YGa2InN4 (Pmm2)

This crystal was derived from YSc2InN4 (Pmm2; itself made from ScN by substitution) by replacing Sc by Ga.

Method
The geometry is from PBE (VASP, 520 eV cutoff) under symmetry constraints. Single-point runs followed with rSCAN (VASP). Values from the machine-learned potential PET-OMat-S+D3(BJ) follow a separate relaxation.

Computing times, on virtual CPUs of a shared server
Method | k-points | One run
PBE (VASP) | 7×5×4 | 2 min on 1 CPU
rSCAN (VASP) | 7×5×4 | 3.7 min on 2 CPUs
PET-OMat-S+D3(BJ) | n/a | under 1 s on 1 CPU
One run is the wall time to compute the 8-atom cell from scratch, at fixed geometry with those k-points, plus any analysis of its bands, orbitals and charges, which differs between methods.

A machine-learned potential finds that this structure, once disturbed, distorts and gains at least 234 meV per atom.

Properties
Property | Method and value
Band gap (eV) | PBE gives 0.00, rSCAN gives 0.39
Formation energy (eV/atom) | PBE gives −0.272, PET-OMat-S+D3(BJ) gives −0.472
Volume per atom (Å³) | PBE gives 11.92, PET-OMat-S+D3(BJ) gives 11.62

It has no band gap in PBE.

Stability
At 0 K, PET-OMat-S+D3(BJ) finds it unstable, with imaginary vibration at the zone centre (down to 232i cm⁻¹).

Structure
The crystal is orthorhombic, Pmm2 (No. 25), with a = 3.187 Å, b = 4.704 Å, c = 6.358 Å. Its sites are N 1b (0, 1/2, 0.022), 1c (1/2, 0, 0.773), 1b (0, 1/2, 0.481), 1c (1/2, 0, 0.225); Ga 1a (0, 0, 0.006), 1d (1/2, 1/2, 0.242); Y 1a (0, 0, 0.490); In 1d (1/2, 1/2, 0.760). Y has 6 N at 2.32 to 2.40 Å; In has 6 N at 2.31 to 2.38 Å; Ga has 6 N at 2.12 to 2.35 Å.